Relaxed structures: Ca2ScPd3

The outermost plane of Ca on both faces of a (101) film of Ca2ScPd3 was replaced by Li, Sr or La. The film has 18 atoms in its cell. They relaxed, at the in-plane lattice that an earlier step gave it.

A (101) film of Ca2ScPd3, about 10 Å thick (on the ordered crystal's own axes), relaxed in PBEsol:
18
Lattice="11.0556 0 0 0 3.3497 0 0 0 21.6809" pbc="T T F"
Pd 0.426 1.675 6.64
Ca 6.321 0 6.739
Sc 9.787 0 7.649
Pd 4.641 1.675 8.197
Ca 2.263 0 8.253
Pd 7.892 1.675 8.767
Pd 10.806 1.675 9.485
Ca 5.764 0 10.186
Sc 9.026 0 10.84
Pd 3.498 1.675 10.84
Ca 1.232 0 11.495
Pd 7.247 1.675 12.196
Pd 10.16 1.675 12.914
Ca 4.734 0 13.428
Pd 2.356 1.675 13.484
Sc 8.265 0 14.032
Ca 0.676 0 14.942
Pd 6.571 1.675 15.041

A (101) film of Ca2ScPd3, about 10 Å thick (on the ordered crystal's own axes), relaxed in r2SCAN:
18
Lattice="11.0556 0 0 0 3.3497 0 0 0 21.6809" pbc="T T F"
Pd 0.45 1.675 6.541
Ca 6.326 0 6.644
Sc 9.816 0 7.604
Pd 4.632 1.675 8.125
Ca 2.259 0 8.226
Pd 7.904 1.675 8.692
Pd 10.83 1.675 9.474
Ca 5.761 0 10.141
Sc 9.026 0 10.84
Pd 3.498 1.675 10.84
Ca 1.236 0 11.54
Pd 7.222 1.675 12.206
Pd 10.148 1.675 12.989
Ca 4.737 0 13.455
Pd 2.364 1.675 13.556
Sc 8.237 0 14.077
Ca 0.671 0 15.037
Pd 6.547 1.675 15.14

A (101) film of Ca2ScPd3, about 10 Å thick (on the ordered crystal's own axes), with Li for the outermost Ca, relaxed in PBEsol:
18
Lattice="11.0556 0 0 0 3.3497 0 0 0 21.4015" pbc="T T F"
Pd 0.427 1.675 6.604
Li 6.446 0 6.937
Sc 9.751 0 7.568
Pd 4.776 1.675 8.051
Ca 2.38 0 8.158
Pd 7.883 1.675 8.68
Pd 10.828 1.675 9.376
Ca 5.748 0 10.026
Sc 9.026 0 10.701
Pd 3.498 1.675 10.701
Ca 1.249 0 11.376
Pd 7.224 1.675 12.025
Pd 10.169 1.675 12.721
Ca 4.616 0 13.244
Pd 2.22 1.675 13.351
Sc 8.301 0 13.833
Li 0.551 0 14.464
Pd 6.569 1.675 14.798

A (101) film of Ca2ScPd3, about 10 Å thick (on the ordered crystal's own axes), with Li for the outermost Ca, relaxed in r2SCAN:
18
Lattice="11.0556 0 0 0 3.3497 0 0 0 21.4015" pbc="T T F"
Pd 0.446 1.675 6.507
Li 6.451 0 6.832
Sc 9.782 0 7.533
Pd 4.784 1.675 7.958
Ca 2.369 0 8.14
Pd 7.888 1.675 8.604
Pd 10.857 1.675 9.366
Ca 5.742 0 9.971
Sc 9.026 0 10.701
Pd 3.498 1.675 10.701
Ca 1.255 0 11.43
Pd 7.195 1.675 12.036
Pd 10.164 1.675 12.797
Ca 4.628 0 13.262
Pd 2.213 1.675 13.443
Sc 8.27 0 13.869
Li 0.546 0 14.569
Pd 6.551 1.675 14.894

A (101) film of Ca2ScPd3, about 10 Å thick (on the ordered crystal's own axes), with Sr for the outermost Ca, relaxed in PBEsol:
18
Lattice="11.0556 0 0 0 3.3497 0 0 0 21.4015" pbc="T T F"
Sr 6.307 0 6.392
Pd 0.431 1.675 6.51
Sc 9.802 0 7.53
Pd 4.606 1.675 8.04
Ca 2.252 0 8.146
Pd 7.908 1.675 8.639
Pd 10.822 1.675 9.37
Ca 5.763 0 10.002
Sc 9.026 0 10.701
Pd 3.498 1.675 10.701
Ca 1.234 0 11.399
Pd 7.231 1.675 12.031
Pd 10.144 1.675 12.763
Ca 4.745 0 13.255
Pd 2.391 1.675 13.361
Sc 8.25 0 13.871
Pd 6.565 1.675 14.891
Sr 0.689 0 15.01

A (101) film of Ca2ScPd3, about 10 Å thick (on the ordered crystal's own axes), with Sr for the outermost Ca, relaxed in r2SCAN:
18
Lattice="11.0556 0 0 0 3.3497 0 0 0 21.4015" pbc="T T F"
Sr 6.321 0 6.287
Pd 0.458 1.675 6.417
Sc 9.834 0 7.49
Pd 4.601 1.675 7.965
Ca 2.253 0 8.121
Pd 7.924 1.675 8.571
Pd 10.848 1.675 9.366
Ca 5.758 0 9.955
Sc 9.026 0 10.701
Pd 3.498 1.675 10.701
Ca 1.239 0 11.447
Pd 7.204 1.675 12.035
Pd 10.129 1.675 12.83
Ca 4.743 0 13.28
Pd 2.396 1.675 13.437
Sc 8.218 0 13.911
Pd 6.538 1.675 14.984
Sr 0.676 0 15.114

A (101) film of Ca2ScPd3, about 10 Å thick (on the ordered crystal's own axes), with La for the outermost Ca, relaxed in PBEsol:
18
Lattice="11.0556 0 0 0 3.3497 0 0 0 21.4015" pbc="T T F"
Pd 0.354 1.675 6.417
La 6.237 0 6.553
Sc 9.728 0 7.463
Ca 2.197 0 8.014
Pd 4.649 1.675 8.1
Pd 7.814 1.675 8.569
Pd 10.741 1.675 9.275
Ca 5.78 0 10.157
Sc 9.026 0 10.701
Pd 3.498 1.675 10.701
Ca 1.217 0 11.244
Pd 7.311 1.675 12.126
Pd 10.239 1.675 12.832
Pd 2.348 1.675 13.301
Ca 4.799 0 13.387
Sc 8.324 0 13.939
La 0.76 0 14.848
Pd 6.643 1.675 14.984

A (101) film of Ca2ScPd3, about 10 Å thick (on the ordered crystal's own axes), with La for the outermost Ca, relaxed in r2SCAN:
18
Lattice="11.0556 0 0 0 3.3497 0 0 0 21.4015" pbc="T T F"
Pd 0.334 1.675 6.305
La 6.194 0 6.454
Sc 9.727 0 7.42
Ca 2.169 0 7.962
Pd 4.619 1.675 8.061
Pd 7.808 1.675 8.503
Pd 10.755 1.675 9.253
Ca 5.776 0 10.132
Sc 9.026 0 10.701
Pd 3.498 1.675 10.701
Ca 1.221 0 11.27
Pd 7.297 1.675 12.148
Pd 10.244 1.675 12.898
Pd 2.378 1.675 13.341
Ca 4.827 0 13.44
Sc 8.325 0 13.981
La 0.802 0 14.947
Pd 6.663 1.675 15.097
